Relaxed structures: TaNbInC

Films of TaNbInC with (11-20) faces were cut to different thicknesses. Each has the bulk's composition, and bare surfaces. The in-plane lattice was held at the bulk's, and all atoms relaxed.

The (11-20) surface of TaNbInC (P-6m2), 4.7 Å film, relaxed in r2SCAN:
24
Lattice="14.4356 0 0 0 5.4869 0 0 0 16.149" pbc="T T F"
Nb 2.541 0.83 6.538
Nb 11.894 0.83 6.538
In 7.218 1.166 6.455
In 0 2.538 6.453
Ta 4.686 2.79 6.648
Ta 9.75 2.79 6.648
C 3.637 4.571 6.575
C 10.798 4.571 6.575
Ta 4.838 0.039 8.075
Ta 9.598 0.039 8.075
C 3.525 1.79 8.075
C 10.911 1.79 8.075
Nb 2.361 3.647 8.075
Nb 12.074 3.647 8.075
In 7.218 3.826 8.075
In 0 5.404 8.075
Ta 4.686 2.79 9.501
Ta 9.75 2.79 9.501
Nb 2.541 0.83 9.611
Nb 11.894 0.83 9.611
C 3.637 4.571 9.574
C 10.798 4.571 9.574
In 7.218 1.166 9.694
In 0 2.538 9.696

The (11-20) surface of TaNbInC (P-6m2), 4.7 Å film, relaxed in PBEsol:
24
Lattice="14.3334 0 0 0 5.4544 0 0 0 16.149" pbc="T T F"
In 7.167 1.124 6.465
In 0 2.552 6.456
Nb 2.505 0.826 6.56
Nb 11.828 0.826 6.56
C 3.598 4.541 6.58
C 10.735 4.541 6.58
Ta 4.664 2.776 6.655
Ta 9.669 2.776 6.655
Ta 4.798 0.036 8.075
Ta 9.535 0.036 8.075
C 3.505 1.789 8.075
C 10.828 1.789 8.075
Nb 2.334 3.624 8.075
Nb 11.999 3.624 8.075
In 7.167 3.784 8.075
In 0 5.394 8.075
Ta 4.664 2.776 9.494
Ta 9.669 2.776 9.494
Nb 2.505 0.826 9.589
Nb 11.828 0.826 9.589
C 3.598 4.541 9.569
C 10.735 4.541 9.569
In 7.167 1.124 9.684
In 0 2.552 9.693

The (11-20) surface of TaNbInC (P-6m2), 6.3 Å film, relaxed in r2SCAN:
32
Lattice="14.4356 0 0 0 5.4869 0 0 0 17.7236" pbc="T T F"
Nb 2.581 0.862 6.521
Nb 11.855 0.862 6.521
In 0 2.523 6.535
In 7.218 1.152 6.572
Ta 4.673 2.79 6.604
Ta 9.763 2.79 6.604
C 3.64 4.569 6.568
C 10.796 4.569 6.568
In 7.218 3.83 7.877
In 0 5.359 7.873
Ta 4.806 0.021 8.102
Ta 9.629 0.021 8.102
C 3.591 1.815 8.123
C 10.845 1.815 8.123
Nb 2.388 3.631 8.08
Nb 12.048 3.631 8.08
Nb 2.388 0.887 9.644
Nb 12.048 0.887 9.644
Ta 4.806 2.764 9.622
Ta 9.629 2.764 9.622
C 3.591 4.558 9.6
C 10.845 4.558 9.6
In 7.218 1.086 9.847
In 0 2.615 9.851
Ta 4.673 0.046 11.12
Ta 9.763 0.046 11.12
C 3.64 1.826 11.155
C 10.796 1.826 11.155
Nb 2.581 3.605 11.203
Nb 11.855 3.605 11.203
In 7.218 3.896 11.152
In 0 5.267 11.188

The (11-20) surface of TaNbInC (P-6m2), 6.3 Å film, relaxed in PBEsol:
32
Lattice="14.3334 0 0 0 5.4544 0 0 0 17.7236" pbc="T T F"
In 0 2.537 6.524
Nb 2.534 0.848 6.553
Nb 11.8 0.848 6.553
In 7.167 1.115 6.557
Ta 4.658 2.779 6.623
Ta 9.675 2.779 6.623
C 3.604 4.541 6.564
C 10.729 4.541 6.564
In 7.167 3.785 7.897
In 0 5.351 7.891
Ta 4.768 0.019 8.099
Ta 9.565 0.019 8.099
C 3.562 1.807 8.124
C 10.771 1.807 8.124
Nb 2.371 3.611 8.081
Nb 11.963 3.611 8.081
Nb 2.371 0.884 9.642
Nb 11.963 0.884 9.642
Ta 4.768 2.747 9.624
Ta 9.565 2.747 9.624
C 3.562 4.534 9.599
C 10.771 4.534 9.599
In 7.167 1.057 9.827
In 0 2.624 9.833
Ta 4.658 0.051 11.1
Ta 9.675 0.051 11.1
C 3.604 1.814 11.16
C 10.729 1.814 11.16
Nb 2.534 3.576 11.171
Nb 11.8 3.576 11.171
In 7.167 3.842 11.167
In 0 5.264 11.199

The (11-20) surface of TaNbInC (P-6m2), 7.9 Å film, relaxed in r2SCAN:
40
Lattice="14.4356 0 0 0 5.4869 0 0 0 19.2981" pbc="T T F"
In 7.218 1.11 6.427
In 0 2.567 6.427
Nb 2.577 0.856 6.526
Nb 11.859 0.856 6.526
C 3.65 4.569 6.543
C 10.786 4.569 6.543
Ta 4.692 2.791 6.598
Ta 9.743 2.791 6.598
In 7.218 3.773 7.926
In 0 5.392 7.91
Nb 2.405 3.631 8.044
Nb 12.031 3.631 8.044
Ta 4.814 0.025 8.06
Ta 9.621 0.025 8.06
C 3.609 1.82 8.119
C 10.827 1.82 8.119
Nb 2.414 0.904 9.649
Nb 12.022 0.904 9.649
In 7.218 0.997 9.649
In 0 2.688 9.649
Ta 4.798 2.752 9.649
Ta 9.638 2.752 9.649
C 3.622 4.572 9.649
C 10.814 4.572 9.649
Ta 4.814 0.025 11.238
Ta 9.621 0.025 11.238
C 3.609 1.82 11.179
C 10.827 1.82 11.179
Nb 2.405 3.631 11.255
Nb 12.031 3.631 11.255
In 7.218 3.773 11.372
In 0 5.392 11.388
Ta 4.692 2.791 12.7
Ta 9.743 2.791 12.7
Nb 2.577 0.856 12.772
Nb 11.859 0.856 12.772
C 3.65 4.569 12.755
C 10.786 4.569 12.755
In 7.218 1.11 12.871
In 0 2.567 12.871

The (11-20) surface of TaNbInC (P-6m2), 7.9 Å film, relaxed in PBEsol:
40
Lattice="14.3334 0 0 0 5.4544 0 0 0 19.2981" pbc="T T F"
In 7.167 1.079 6.443
In 0 2.576 6.447
C 3.612 4.54 6.548
C 10.721 4.54 6.548
Nb 2.527 0.836 6.563
Nb 11.806 0.836 6.563
Ta 4.678 2.785 6.626
Ta 9.655 2.785 6.626
In 7.167 3.735 7.934
In 0 5.379 7.916
Ta 4.777 0.021 8.072
Ta 9.557 0.021 8.072
C 3.574 1.811 8.116
C 10.76 1.811 8.116
Nb 2.386 3.618 8.062
Nb 11.948 3.618 8.062
Nb 2.394 0.899 9.649
Nb 11.939 0.899 9.649
In 7.167 0.983 9.649
In 0 2.683 9.649
Ta 4.756 2.731 9.649
Ta 9.577 2.731 9.649
C 3.59 4.545 9.649
C 10.744 4.545 9.649
Ta 4.777 0.021 11.226
Ta 9.557 0.021 11.226
C 3.574 1.811 11.182
C 10.76 1.811 11.182
Nb 2.386 3.618 11.236
Nb 11.948 3.618 11.236
In 7.167 3.735 11.364
In 0 5.379 11.382
Nb 2.527 0.836 12.736
Nb 11.806 0.836 12.736
Ta 4.678 2.785 12.673
Ta 9.655 2.785 12.673
C 3.612 4.54 12.75
C 10.721 4.54 12.75
In 7.167 1.079 12.855
In 0 2.576 12.851
